Relaxed structures: Cu2HgTiS4

A uniaxial stress strained Cu2HgTiS4 along [100]. Positive strain is tensile. The atoms and the rest of the lattice relaxed, so that the only stress is the imposed one.

Cu2HgTiS4 (I-42m), relaxed in HSE06 (VASP):
{"group": "I-42m", "cell": {"a": 5.515, "c": 10.733}, "sites": [["Cu", "4d", 0, 0.5, 0.25], ["Hg", "2a", 0, 0, 0], ["S", "8i", 0.2279, 0.2279, 0.6324], ["Ti", "2b", 0, 0, 0.5]]}

Cu2HgTiS4 (I-42m), relaxed in WC (SIESTA):
{"group": "I-42m", "cell": {"a": 5.47, "c": 10.648}, "sites": [["Cu", "4d", 0, 0.5, 0.25], ["Hg", "2a", 0, 0, 0], ["S", "8i", 0.2288, 0.2288, 0.636], ["Ti", "2b", 0, 0, 0.5]]}

Cu2HgTiS4 (I-42m), +0.75% uniaxial strain along [100], relaxed in HSE06 (VASP):
{"group": "I222", "cell": {"a": 5.497, "b": 5.556, "c": 10.699}, "sites": [["Cu", "4j", 0, 0.5, 0.2494], ["Hg", "2a", 0, 0, 0], ["S", "8k", 0.2275, 0.2283, 0.3675], ["Ti", "2c", 0, 0, 0.5]]}

Cu2HgTiS4 (I-42m), +0.75% uniaxial strain along [100], relaxed in PBEsol (VASP):
{"group": "I222", "cell": {"a": 5.406, "b": 5.466, "c": 10.652}, "sites": [["Cu", "4j", 0, 0.5, 0.249], ["Hg", "2a", 0, 0, 0], ["S", "8k", 0.2285, 0.2299, 0.3633], ["Ti", "2c", 0, 0, 0.5]]}

Cu2HgTiS4 (I-42m), +0.75% uniaxial strain along [100], relaxed in r2SCAN (VASP):
{"group": "I222", "cell": {"a": 5.476, "b": 5.534, "c": 10.675}, "sites": [["Cu", "4j", 0, 0.5, 0.2493], ["Hg", "2a", 0, 0, 0], ["S", "8k", 0.2282, 0.2291, 0.3642], ["Ti", "2c", 0, 0, 0.5]]}

Cu2HgTiS4 (I-42m), +0.75% uniaxial strain along [100], relaxed in WC (SIESTA):
{"group": "I222", "cell": {"a": 5.451, "b": 5.511, "c": 10.619}, "sites": [["Cu", "4j", 0, 0.5, 0.2495], ["Hg", "2a", 0, 0, 0], ["S", "8k", 0.2283, 0.2293, 0.3639], ["Ti", "2c", 0, 0, 0.5]]}

Cu2HgTiS4 (I-42m), +1.5% uniaxial strain along [100], relaxed in HSE06 (VASP):
{"group": "I222", "cell": {"a": 5.479, "b": 5.598, "c": 10.667}, "sites": [["Cu", "4j", 0, 0.5, 0.2489], ["Hg", "2a", 0, 0, 0], ["S", "8k", 0.2271, 0.2287, 0.3675], ["Ti", "2c", 0, 0, 0.5]]}

Cu2HgTiS4 (I-42m), +1.5% uniaxial strain along [100], relaxed in PBEsol (VASP):
{"group": "I222", "cell": {"a": 5.388, "b": 5.507, "c": 10.62}, "sites": [["Cu", "4j", 0, 0.5, 0.2481], ["Hg", "2a", 0, 0, 0], ["S", "8k", 0.2279, 0.2306, 0.3633], ["Ti", "2c", 0, 0, 0.5]]}

Cu2HgTiS4 (I-42m), +1.5% uniaxial strain along [100], relaxed in r2SCAN (VASP):
{"group": "I222", "cell": {"a": 5.458, "b": 5.576, "c": 10.642}, "sites": [["Cu", "4j", 0, 0.5, 0.2487], ["Hg", "2a", 0, 0, 0], ["S", "8k", 0.2277, 0.2295, 0.3642], ["Ti", "2c", 0, 0, 0.5]]}

Cu2HgTiS4 (I-42m), +1.5% uniaxial strain along [100], relaxed in WC (SIESTA):
{"group": "I222", "cell": {"a": 5.431, "b": 5.552, "c": 10.588}, "sites": [["Cu", "4j", 0, 0.5, 0.2486], ["Hg", "2a", 0, 0, 0], ["S", "8k", 0.2277, 0.23, 0.3639], ["Ti", "2c", 0, 0, 0.5]]}

Cu2HgTiS4 (I-42m), +2.25% uniaxial strain along [100], relaxed in HSE06 (VASP):
{"group": "I222", "cell": {"a": 5.463, "b": 5.639, "c": 10.635}, "sites": [["Cu", "4j", 0, 0.5, 0.2484], ["Hg", "2a", 0, 0, 0], ["S", "8k", 0.2268, 0.229, 0.3675], ["Ti", "2c", 0, 0, 0.5]]}

Cu2HgTiS4 (I-42m), +2.25% uniaxial strain along [100], relaxed in PBEsol (VASP):
{"group": "I222", "cell": {"a": 5.369, "b": 5.547, "c": 10.588}, "sites": [["Cu", "4j", 0, 0.5, 0.2474], ["Hg", "2a", 0, 0, 0], ["S", "8k", 0.2273, 0.2311, 0.3633], ["Ti", "2c", 0, 0, 0.5]]}

Cu2HgTiS4 (I-42m), +2.25% uniaxial strain along [100], relaxed in r2SCAN (VASP):
{"group": "I222", "cell": {"a": 5.441, "b": 5.617, "c": 10.609}, "sites": [["Cu", "4j", 0, 0.5, 0.2483], ["Hg", "2a", 0, 0, 0], ["S", "8k", 0.2273, 0.2298, 0.3642], ["Ti", "2c", 0, 0, 0.5]]}

Cu2HgTiS4 (I-42m), +2.25% uniaxial strain along [100], relaxed in WC (SIESTA):
{"group": "I222", "cell": {"a": 5.411, "b": 5.593, "c": 10.556}, "sites": [["Cu", "4j", 0, 0.5, 0.2477], ["Hg", "2a", 0, 0, 0], ["S", "8k", 0.227, 0.2306, 0.3639], ["Ti", "2c", 0, 0, 0.5]]}

Cu2HgTiS4 (I-42m), +2.25% uniaxial strain along [100], other dimensions held, relaxed in HSE06 (VASP):
{"group": "I222", "cell": {"a": 5.515, "b": 5.639, "c": 10.732}, "sites": [["Cu", "4j", 0, 0.5, 0.249], ["Hg", "2a", 0, 0, 0], ["S", "8k", 0.2268, 0.2281, 0.3682], ["Ti", "2c", 0, 0, 0.5]]}

Cu2HgTiS4 (I-42m), +2.25% uniaxial strain along [100], other dimensions held, relaxed in PBEsol (VASP):
{"group": "I222", "cell": {"a": 5.425, "b": 5.547, "c": 10.683}, "sites": [["Cu", "4j", 0, 0.5, 0.2484], ["Hg", "2a", 0, 0, 0], ["S", "8k", 0.2277, 0.23, 0.3637], ["Ti", "2c", 0, 0, 0.5]]}

Cu2HgTiS4 (I-42m), +2.25% uniaxial strain along [100], other dimensions held, relaxed in r2SCAN (VASP):
{"group": "I222", "cell": {"a": 5.493, "b": 5.617, "c": 10.709}, "sites": [["Cu", "4j", 0, 0.5, 0.2485], ["Hg", "2a", 0, 0, 0], ["S", "8k", 0.2273, 0.2291, 0.3647], ["Ti", "2c", 0, 0, 0.5]]}

Cu2HgTiS4 (I-42m), +2.25% uniaxial strain along [100], other dimensions held, relaxed in WC (SIESTA):
{"group": "I222", "cell": {"a": 5.47, "b": 5.593, "c": 10.648}, "sites": [["Cu", "4j", 0, 0.5, 0.249], ["Hg", "2a", 0, 0, 0], ["S", "8k", 0.2276, 0.2293, 0.3643], ["Ti", "2c", 0, 0, 0.5]]}
